Relaxed structures: TiNiAl6

Hydrostatic pressure was applied to TiNiAl6. The atoms and the lattice relaxed at each pressure.

TiNiAl6 (C2/m), relaxed in r2SCAN (VASP):
{"group": "C2/m", "cell": {"a": 9.036, "b": 3.913, "c": 7.242, "beta": 112.63}, "sites": [["Al", "4i", 0.0026, 0.5, 0.2269], ["Al", "4i", 0.2336, 0, 0.8747], ["Al", "4i", 0.2454, 0.5, 0.624], ["Ni", "2a", 0, 0, 0], ["Ti", "2c", 0, 0, 0.5]]}

TiNiAl6 (C2/m), relaxed in LDA (CP2K):
{"group": "C2/m", "cell": {"a": 8.933, "b": 3.868, "c": 7.112, "beta": 112.24}, "sites": [["Al", "4i", 0.0024, 0.5, 0.2248], ["Al", "4i", 0.2307, 0, 0.8737], ["Al", "4i", 0.2445, 0.5, 0.6231], ["Ni", "2a", 0, 0, 0], ["Ti", "2c", 0, 0, 0.5]]}

TiNiAl6 (C2/m), at 2.5 GPa, relaxed in r2SCAN (VASP):
{"group": "C2/m", "cell": {"a": 8.97, "b": 3.884, "c": 7.206, "beta": 112.78}, "sites": [["Al", "4i", 0.0029, 0.5, 0.2278], ["Al", "4i", 0.2345, 0, 0.875], ["Al", "4i", 0.2457, 0.5, 0.6245], ["Ni", "2a", 0, 0, 0], ["Ti", "2c", 0, 0, 0.5]]}

TiNiAl6 (C2/m), at 2.5 GPa, relaxed in PBEsol (VASP):
{"group": "C2/m", "cell": {"a": 8.959, "b": 3.866, "c": 7.266, "beta": 112.94}, "sites": [["Al", "4i", 0.0027, 0.5, 0.2294], ["Al", "4i", 0.235, 0, 0.8745], ["Al", "4i", 0.2456, 0.5, 0.6236], ["Ni", "2a", 0, 0, 0], ["Ti", "2c", 0, 0, 0.5]]}

TiNiAl6 (C2/m), at 2.5 GPa, relaxed in LDA (CP2K):
{"group": "C2/m", "cell": {"a": 8.859, "b": 3.835, "c": 7.096, "beta": 112.52}, "sites": [["Al", "4i", 0.0026, 0.5, 0.2264], ["Al", "4i", 0.2323, 0, 0.8741], ["Al", "4i", 0.2449, 0.5, 0.6236], ["Ni", "2a", 0, 0, 0], ["Ti", "2c", 0, 0, 0.5]]}

TiNiAl6 (C2/m), at 5 GPa, relaxed in r2SCAN (VASP):
{"group": "C2/m", "cell": {"a": 8.908, "b": 3.859, "c": 7.172, "beta": 112.91}, "sites": [["Al", "4i", 0.0031, 0.5, 0.2287], ["Al", "4i", 0.2351, 0, 0.8752], ["Al", "4i", 0.2458, 0.5, 0.6248], ["Ni", "2a", 0, 0, 0], ["Ti", "2c", 0, 0, 0.5]]}

TiNiAl6 (C2/m), at 5 GPa, relaxed in PBEsol (VASP):
{"group": "C2/m", "cell": {"a": 8.891, "b": 3.835, "c": 7.248, "beta": 113.2}, "sites": [["Al", "4i", 0.0029, 0.5, 0.2307], ["Al", "4i", 0.2362, 0, 0.8749], ["Al", "4i", 0.2459, 0.5, 0.624], ["Ni", "2a", 0, 0, 0], ["Ti", "2c", 0, 0, 0.5]]}

TiNiAl6 (C2/m), at 5 GPa, relaxed in LDA (CP2K):
{"group": "C2/m", "cell": {"a": 8.793, "b": 3.804, "c": 7.083, "beta": 112.8}, "sites": [["Al", "4i", 0.0027, 0.5, 0.228], ["Al", "4i", 0.2338, 0, 0.8745], ["Al", "4i", 0.2453, 0.5, 0.6239], ["Ni", "2a", 0, 0, 0], ["Ti", "2c", 0, 0, 0.5]]}

TiNiAl6 (C2/m), at 10 GPa, relaxed in r2SCAN (VASP):
{"group": "C2/m", "cell": {"a": 8.797, "b": 3.812, "c": 7.116, "beta": 113.16}, "sites": [["Al", "4i", 0.0035, 0.5, 0.2302], ["Al", "4i", 0.2363, 0, 0.8757], ["Al", "4i", 0.2461, 0.5, 0.6253], ["Ni", "2a", 0, 0, 0], ["Ti", "2c", 0, 0, 0.5]]}

TiNiAl6 (C2/m), at 10 GPa, relaxed in PBEsol (VASP):
{"group": "C2/m", "cell": {"a": 8.774, "b": 3.782, "c": 7.204, "beta": 113.57}, "sites": [["Al", "4i", 0.0032, 0.5, 0.2328], ["Al", "4i", 0.238, 0, 0.8754], ["Al", "4i", 0.2464, 0.5, 0.6246], ["Ni", "2a", 0, 0, 0], ["Ti", "2c", 0, 0, 0.5]]}

TiNiAl6 (C2/m), at 10 GPa, relaxed in LDA (CP2K):
{"group": "C2/m", "cell": {"a": 8.675, "b": 3.749, "c": 7.063, "beta": 113.27}, "sites": [["Al", "4i", 0.0031, 0.5, 0.2306], ["Al", "4i", 0.2361, 0, 0.8751], ["Al", "4i", 0.246, 0.5, 0.6245], ["Ni", "2a", 0, 0, 0], ["Ti", "2c", 0, 0, 0.5]]}
